Crystal record: Ta2CAs (R3m)

This crystal was built from Ti2CAs (R3m) by replacing Ti by Ta.

The geometry is from r2SCAN (our DFT code, 500 eV cutoff) under symmetry constraints. Values from the hybrid HSE06 (our DFT code) follow a separate relaxation.

Computing times, on virtual CPUs of a shared AMD EPYC server
Method | k-points | One run
r2SCAN (our DFT code) | 13×13×13 | 90 s on 1 CPU
mBEEF (VASP) | 13×13×13 | not given
TPSS (VASP) | 13×13×13 | not given
HSE06 (our DFT code) | 11×11×11 | 50 s on 6 CPUs
One run is the wall time to compute the 4-atom cell from scratch, at fixed geometry with those k-points, plus any analysis of its bands, orbitals and charges, which differs between methods.

The formation energy's elemental references include diamond-cubic C. The plasma energy is the unscreened one, from the bands' slopes on the Fermi surface, which was sampled on a fine grid of its own, and not on the k-mesh. It is not the plasmon's energy, which is shifted by transitions between bands. Among metals that have been measured, Drude fits to optical data mostly come within 10% of such values for simple and noble metals. They are up to about 40% lower for transition metals and their compounds, and lower still for strongly correlated ones. The mean over directions is a root mean square. Spin-orbit coupling can matter with Ta: in tests on metals with 5d elements, it lowered the plasma energy by 5% typically and 17% at most. The resistivity is only the part that phonons cause in a perfect, ordered crystal, by the Boltzmann equation with harmonic phonons and no thermal expansion. In tests, half of 74 compounds measured 1.1 to 2 times r2SCAN's value, or 1.2 to 2.1 times PBEsol's, in part from their defects. A quarter measured more, carbides often several times as much, and a few about a third less than was computed. Spin-orbit coupling is left out, and can matter with Ta: in tests with Ta, W, Re, Ir and Pt, leaving it out put the resistivity 4 to 36% low. The mean over directions is the inverse of the mean conductivity, and is near a polycrystal's value. HSE06 tends to make a metal's bands too wide and its moments too large, so a GGA is often nearer to measurement.

data_Ta2CAs
_symmetry_space_group_name_H-M 'R3m'
_symmetry_Int_Tables_number 160
_cell_length_a 3.291
_cell_length_b 3.291
_cell_length_c 18.076
_cell_angle_alpha 90
_cell_angle_beta 90
_cell_angle_gamma 120
loop_
_atom_site_label
_atom_site_fract_x
_atom_site_fract_y
_atom_site_fract_z
C1 0 0 0.6037
Ta1 0 0 0.0028
Ta2 0 0 0.2082
As1 0 0 0.7723

At 0 K, r2SCAN finds no imaginary vibration in a supercell of 500 atoms.

Property | Method and value
Formation energy (eV/atom) | r2SCAN gives −0.631, HSE06 gives −0.677
Volume per atom (Å³) | r2SCAN gives 14.13, HSE06 gives 13.99
Resistivity from phonons at 300 K (mean over directions), in μΩ cm | r2SCAN gives 22.6
Drude plasma energy (mean over directions), in eV | r2SCAN gives 5.93

It has no band gap in r2SCAN, and the states at the Fermi level are mainly Ta d. It has none in HSE06 either. rVV10 in the program VASP disagrees on the formation energy, giving −0.430 eV/atom.